Relaxed structures: Mg3Al13

In Mg3Al13, one Mg atom in 6 (next to 10 Al and 2 Mg) was replaced by Mn or Cd. All runs used one cell of 32 atoms, in which the atoms and the lattice relaxed.

Mg3Al13 (Amm2), relaxed in r2SCAN:
{"group": "Amm2", "cell": {"a": 8.133, "b": 8.175, "c": 8.169}, "sites": [["Al", "2a", 0, 0, 0.4926], ["Al", "2b", 0.5, 0, 0.0003], ["Al", "2b", 0.5, 0, 0.4905], ["Al", "4c", 0.2526, 0, 0.2468], ["Al", "4d", 0, 0.2457, 0.2465], ["Al", "4e", 0.5, 0.2446, 0.2444], ["Al", "8f", 0.2532, 0.2478, 0.4953], ["Mg", "2a", 0, 0, 0.9981], ["Mg", "4c", 0.2534, 0, 0.7442]]}

Mg3Al13 (Amm2), relaxed in PBEsol:
{"group": "Amm2", "cell": {"a": 8.168, "b": 8.206, "c": 8.194}, "sites": [["Al", "2a", 0, 0, 0.4927], ["Al", "2b", 0.5, 0, 0.0003], ["Al", "2b", 0.5, 0, 0.4905], ["Al", "4c", 0.2526, 0, 0.247], ["Al", "4d", 0, 0.2459, 0.2465], ["Al", "4e", 0.5, 0.2446, 0.2444], ["Al", "8f", 0.2533, 0.2478, 0.4952], ["Mg", "2a", 0, 0, 0.9982], ["Mg", "4c", 0.2536, 0, 0.7442]]}

Mg3Al13 (Amm2), relaxed in r2SCAN+rVV10:
{"group": "Amm2", "cell": {"a": 8.121, "b": 8.167, "c": 8.158}, "sites": [["Al", "2a", 0, 0, 0.4926], ["Al", "2b", 0.5, 0, 0.0002], ["Al", "2b", 0.5, 0, 0.4906], ["Al", "4c", 0.2526, 0, 0.2468], ["Al", "4d", 0, 0.2458, 0.2465], ["Al", "4e", 0.5, 0.2448, 0.2445], ["Al", "8f", 0.2531, 0.2479, 0.4953], ["Mg", "2a", 0, 0, 0.9981], ["Mg", "4c", 0.2533, 0, 0.7442]]}

Mg3Al13 (Amm2), relaxed in HSE06:
{"group": "Amm2", "cell": {"a": 8.191, "b": 8.226, "c": 8.222}, "sites": [["Al", "2a", 0, 0, 0.4932], ["Al", "2b", 0.5, 0, 0.0001], ["Al", "2b", 0.5, 0, 0.4904], ["Al", "4c", 0.2528, 0, 0.2467], ["Al", "4d", 0, 0.246, 0.2469], ["Al", "4e", 0.5, 0.2445, 0.244], ["Al", "8f", 0.2533, 0.2478, 0.4952], ["Mg", "2a", 0, 0, 0.9984], ["Mg", "4c", 0.2536, 0, 0.7442]]}

Mg3Al13 (Amm2), relaxed in HSE12:
{"group": "Amm2", "cell": {"a": 8.182, "b": 8.213, "c": 8.208}, "sites": [["Al", "2a", 0, 0, 0.4934], ["Al", "2b", 0.5, 0, 0.4905], ["Al", "2b", 0.5, 0, 0], ["Al", "4c", 0.2529, 0, 0.2466], ["Al", "4d", 0, 0.246, 0.2469], ["Al", "4e", 0.5, 0.2446, 0.244], ["Al", "8f", 0.2532, 0.2479, 0.4952], ["Mg", "2a", 0, 0, 0.9983], ["Mg", "4c", 0.2535, 0, 0.7443]]}

Mn substituting for Mg (next to 10 Al and 2 Mg) in Mg3Al13 (Amm2), 1 in 6, spin-polarized, relaxed in r2SCAN:
32
Lattice="0 0 8.1347 0 -8.1453 0 8.0586 0 0" pbc="T T T"
Al 1.996 -6.136 0.036
Al 6.063 -6.136 0.036
Al 1.996 -2.009 0.036
Al 6.063 -2.009 0.036
Al 4.029 0 0.007
Al 0 -4.073 0.058
Al 4.029 -4.073 0.083
Al 0 -6.118 2.018
Al 2.022 -4.073 2.035
Al 6.037 -4.073 2.035
Al 0 -2.028 2.018
Al 4.029 -6.079 2.069
Al 4.029 -2.067 2.069
Mg 2.011 0 2.055
Mg 6.048 0 2.055
Al 2.035 -6.143 4.111
Al 6.024 -6.143 4.111
Mg 0 -4.073 4.07
Al 4.029 -4.073 4.051
Al 2.035 -2.003 4.111
Al 6.024 -2.003 4.111
Al 0 0 4.134
Al 4.029 0 4.143
Al 0 -6.179 6.178
Al 4.029 -6.166 6.163
Mg 2.041 -4.073 6.156
Mg 6.018 -4.073 6.156
Al 0 -1.966 6.178
Al 4.029 -1.979 6.163
Al 1.996 0 6.176
Al 6.062 0 6.176
Mn 0 0 8.109

Mn substituting for Mg (next to 10 Al and 2 Mg) in Mg3Al13 (Amm2), 1 in 6, spin-polarized, relaxed in PBEsol:
32
Lattice="0 0 8.1497 0 -8.1509 0 8.0596 0 0" pbc="T T T"
Al 1.968 -6.166 0.035
Al 6.092 -6.166 0.035
Al 1.968 -1.985 0.035
Al 6.092 -1.985 0.035
Al 4.03 0 0.015
Al 0 -4.075 0.05
Al 4.03 -4.075 0.085
Al 0 -6.144 1.995
Al 2.013 -4.075 2.024
Al 6.046 -4.075 2.024
Al 0 -2.007 1.995
Mg 1.995 0 2.045
Mg 6.065 0 2.045
Al 4.03 -6.088 2.065
Al 4.03 -2.063 2.065
Al 2.033 -6.154 4.123
Al 6.027 -6.154 4.123
Mg 0 -4.075 4.071
Al 4.03 -4.075 4.058
Al 2.033 -1.997 4.123
Al 6.027 -1.997 4.123
Al 0 0 4.138
Al 4.03 0 4.154
Al 0 -6.199 6.213
Al 4.03 -6.179 6.188
Mg 2.041 -4.075 6.173
Mg 6.019 -4.075 6.173
Al 0 -1.952 6.213
Al 4.03 -1.972 6.188
Al 1.969 0 6.219
Al 6.091 0 6.219
Mn 0 0 8.092

Mn substituting for Mg (next to 10 Al and 2 Mg) in Mg3Al13 (Amm2), 1 in 6, spin-polarized, relaxed in r2SCAN+rVV10:
32
Lattice="0 0 8.1216 0 -8.1351 0 8.0492 0 0" pbc="T T T"
Al 1.993 -6.129 0.036
Al 6.057 -6.129 0.036
Al 1.993 -2.006 0.036
Al 6.057 -2.006 0.036
Al 4.025 0 0.009
Al 0 -4.068 0.057
Al 4.025 -4.068 0.082
Al 0 -6.111 2.015
Al 2.019 -4.068 2.032
Al 6.03 -4.068 2.032
Al 0 -2.024 2.015
Al 4.025 -6.073 2.066
Al 4.025 -2.062 2.066
Mg 2.007 0 2.052
Mg 6.042 0 2.052
Al 4.025 -4.068 4.047
Al 2.032 -6.135 4.104
Al 6.018 -6.135 4.104
Mg 0 -4.068 4.064
Al 2.032 -2 4.104
Al 6.018 -2 4.104
Al 0 0 4.126
Al 4.025 0 4.136
Mg 2.038 -4.068 6.146
Mg 6.012 -4.068 6.146
Al 0 -6.171 6.168
Al 4.025 -6.157 6.153
Al 0 -1.964 6.168
Al 4.025 -1.978 6.153
Al 1.993 0 6.166
Al 6.056 0 6.166
Mn 0 0 8.096

Mn substituting for Mg (next to 10 Al and 2 Mg) in Mg3Al13 (Amm2), 1 in 6, spin-polarized, relaxed in HSE06:
32
Lattice="0 0 8.1883 0 -8.2107 0 8.142 0 0" pbc="T T T"
Al 2.031 -6.171 0.037
Al 6.111 -6.171 0.037
Al 2.031 -2.04 0.037
Al 6.111 -2.04 0.037
Al 4.071 0 0.008
Al 0 -4.105 0.052
Al 4.071 -4.105 0.086
Al 0 -6.154 2.042
Al 0 -2.056 2.042
Al 4.071 -6.125 2.09
Al 2.042 -4.105 2.054
Al 6.1 -4.105 2.054
Al 4.071 -2.085 2.09
Mg 2.043 0 2.077
Mg 6.099 0 2.077
Al 2.055 -6.188 4.136
Al 6.087 -6.188 4.136
Mg 0 -4.105 4.099
Al 4.071 -4.105 4.079
Al 2.055 -2.023 4.136
Al 6.087 -2.023 4.136
Al 0 0 4.154
Al 4.071 0 4.174
Al 0 -6.212 6.2
Al 4.071 -6.213 6.205
Mg 2.065 -4.105 6.194
Mg 6.077 -4.105 6.194
Al 0 -1.998 6.2
Al 4.071 -1.998 6.205
Al 2.028 0 6.202
Al 6.114 0 6.202
Mn 0 0 8.178

Mn substituting for Mg (next to 10 Al and 2 Mg) in Mg3Al13 (Amm2), 1 in 6, spin-polarized, relaxed in HSE12:
32
Lattice="0 0 8.1779 0 -8.2014 0 8.1389 0 0" pbc="T T T"
Al 2.034 -6.159 0.037
Al 6.104 -6.159 0.037
Al 2.034 -2.042 0.037
Al 6.104 -2.042 0.037
Al 4.069 0 0.006
Al 0 -4.101 0.051
Al 4.069 -4.101 0.085
Al 0 -6.144 2.044
Al 0 -2.058 2.044
Al 4.069 -6.118 2.088
Al 2.042 -4.101 2.054
Al 6.097 -4.101 2.054
Al 4.069 -2.084 2.088
Mg 2.045 0 2.077
Mg 6.094 0 2.077
Al 2.054 -6.18 4.13
Al 6.085 -6.18 4.13
Mg 0 -4.101 4.095
Al 4.069 -4.101 4.075
Al 2.054 -2.022 4.13
Al 6.085 -2.022 4.13
Al 0 0 4.147
Al 4.069 0 4.168
Al 0 -6.202 6.189
Al 4.069 -6.204 6.195
Mg 2.064 -4.101 6.185
Mg 6.075 -4.101 6.185
Al 0 -1.999 6.189
Al 4.069 -1.997 6.195
Al 2.031 0 6.19
Al 6.108 0 6.19
Mn 0 0 8.172

Cd substituting for Mg (next to 10 Al and 2 Mg) in Mg3Al13 (Amm2), 1 in 6, relaxed in r2SCAN:
32
Lattice="0 0 8.1581 0 -8.1734 0 8.1578 0 0" pbc="T T T"
Al 2.082 -6.102 0.036
Al 6.076 -6.102 0.036
Al 2.082 -2.072 0.036
Al 6.076 -2.072 0.036
Al 0 -4.087 0.064
Al 4.079 -4.087 0.078
Cd 0 0 0.05
Al 0 -6.077 2.086
Al 4.079 -6.096 2.077
Al 2.066 -4.087 2.068
Al 6.092 -4.087 2.068
Al 0 -2.097 2.086
Al 4.079 -2.078 2.077
Mg 2.06 0 2.081
Mg 6.098 0 2.081
Al 2.066 -6.15 4.117
Al 6.092 -6.15 4.117
Mg 0 -4.087 4.105
Al 4.079 -4.087 4.07
Al 2.066 -2.023 4.117
Al 6.092 -2.023 4.117
Al 0 0 4.149
Al 4.079 0 4.14
Al 2.075 0 6.133
Al 6.083 0 6.133
Al 0 -6.164 6.151
Al 4.079 -6.175 6.153
Mg 2.069 -4.087 6.165
Mg 6.089 -4.087 6.165
Al 0 -2.009 6.151
Al 4.079 -1.999 6.153
Al 4.079 0 8.152

Cd substituting for Mg (next to 10 Al and 2 Mg) in Mg3Al13 (Amm2), 1 in 6, relaxed in PBEsol:
32
Lattice="0 0 8.1732 0 -8.1958 0 8.201 0 0" pbc="T T T"
Al 2.093 -6.121 0.036
Al 6.108 -6.121 0.036
Al 2.093 -2.075 0.036
Al 6.108 -2.075 0.036
Cd 0 0 0.049
Al 0 -4.098 0.063
Al 4.1 -4.098 0.078
Al 0 -6.098 2.087
Al 4.1 -6.115 2.081
Al 2.076 -4.098 2.07
Al 6.125 -4.098 2.07
Al 0 -2.098 2.087
Al 4.1 -2.081 2.081
Mg 2.07 0 2.084
Mg 6.131 0 2.084
Al 2.077 -6.168 4.125
Al 6.124 -6.168 4.125
Mg 0 -4.098 4.112
Al 4.1 -4.098 4.077
Al 2.077 -2.027 4.125
Al 6.124 -2.027 4.125
Al 4.1 0 4.146
Al 0 0 4.156
Al 2.085 0 6.147
Al 6.116 0 6.147
Al 0 -6.181 6.166
Al 4.1 -6.192 6.165
Mg 2.081 -4.098 6.177
Mg 6.12 -4.098 6.177
Al 0 -2.014 6.166
Al 4.1 -2.004 6.165
Al 4.1 0 8.169

Cd substituting for Mg (next to 10 Al and 2 Mg) in Mg3Al13 (Amm2), 1 in 6, relaxed in r2SCAN+rVV10:
32
Lattice="0 0 8.1473 0 -8.164 0 8.1424 0 0" pbc="T T T"
Al 2.077 -6.096 0.036
Al 6.066 -6.096 0.036
Al 2.077 -2.068 0.036
Al 6.066 -2.068 0.036
Al 0 -4.082 0.064
Al 4.071 -4.082 0.077
Cd 0 0 0.05
Al 0 -6.071 2.084
Al 4.071 -6.09 2.074
Al 2.061 -4.082 2.065
Al 6.082 -4.082 2.065
Al 0 -2.093 2.084
Al 4.071 -2.074 2.074
Mg 2.055 0 2.078
Mg 6.088 0 2.078
Al 2.061 -6.143 4.111
Al 6.081 -6.143 4.111
Mg 0 -4.082 4.1
Al 4.071 -4.082 4.066
Al 2.061 -2.021 4.111
Al 6.081 -2.021 4.111
Al 0 0 4.143
Al 4.071 0 4.134
Al 0 -6.157 6.143
Al 4.071 -6.166 6.145
Al 0 -2.007 6.143
Al 4.071 -1.998 6.145
Al 2.07 0 6.126
Al 6.072 0 6.126
Mg 2.064 -4.082 6.156
Mg 6.079 -4.082 6.156
Al 4.071 0 8.143

Cd substituting for Mg (next to 10 Al and 2 Mg) in Mg3Al13 (Amm2), 1 in 6, relaxed in HSE06:
32
Lattice="0 0 8.2043 0 -8.2255 0 8.2263 0 0" pbc="T T T"
Al 2.103 -6.14 0.038
Al 6.124 -6.14 0.038
Al 2.103 -2.086 0.038
Al 6.124 -2.086 0.038
Cd 0 0 0.048
Al 0 -4.113 0.063
Al 4.113 -4.113 0.079
Al 0 -6.117 2.098
Al 4.113 -6.136 2.09
Al 2.085 -4.113 2.08
Al 6.142 -4.113 2.08
Al 0 -2.108 2.098
Al 4.113 -2.09 2.09
Mg 2.079 0 2.094
Mg 6.147 0 2.094
Al 2.083 -6.189 4.141
Al 6.143 -6.189 4.141
Mg 0 -4.113 4.128
Al 4.113 -4.113 4.094
Al 2.083 -2.036 4.141
Al 6.143 -2.036 4.141
Al 0 0 4.17
Al 4.113 0 4.161
Al 0 -6.199 6.184
Al 4.113 -6.214 6.19
Mg 2.087 -4.113 6.2
Mg 6.139 -4.113 6.2
Al 0 -2.026 6.184
Al 4.113 -2.011 6.19
Al 2.095 0 6.166
Al 6.131 0 6.166
Al 4.113 0 8.199

Cd substituting for Mg (next to 10 Al and 2 Mg) in Mg3Al13 (Amm2), 1 in 6, relaxed in HSE12:
32
Lattice="0 0 8.1955 0 -8.2147 0 8.2083 0 0" pbc="T T T"
Al 2.097 -6.132 0.037
Al 6.111 -6.132 0.037
Al 2.097 -2.083 0.037
Al 6.111 -2.083 0.037
Cd 0 0 0.048
Al 0 -4.107 0.062
Al 4.104 -4.107 0.078
Al 0 -6.11 2.096
Al 4.104 -6.128 2.087
Al 2.08 -4.107 2.079
Al 6.128 -4.107 2.079
Al 0 -2.105 2.096
Al 4.104 -2.087 2.087
Mg 2.075 0 2.092
Mg 6.134 0 2.092
Al 2.079 -6.181 4.137
Al 6.13 -6.181 4.137
Mg 0 -4.107 4.124
Al 4.104 -4.107 4.09
Al 2.079 -2.034 4.137
Al 6.13 -2.034 4.137
Al 0 0 4.164
Al 4.104 0 4.156
Al 0 -6.191 6.177
Al 4.104 -6.206 6.183
Mg 2.082 -4.107 6.193
Mg 6.126 -4.107 6.193
Al 0 -2.024 6.177
Al 4.104 -2.009 6.183
Al 2.091 0 6.16
Al 6.117 0 6.16
Al 4.104 0 8.191
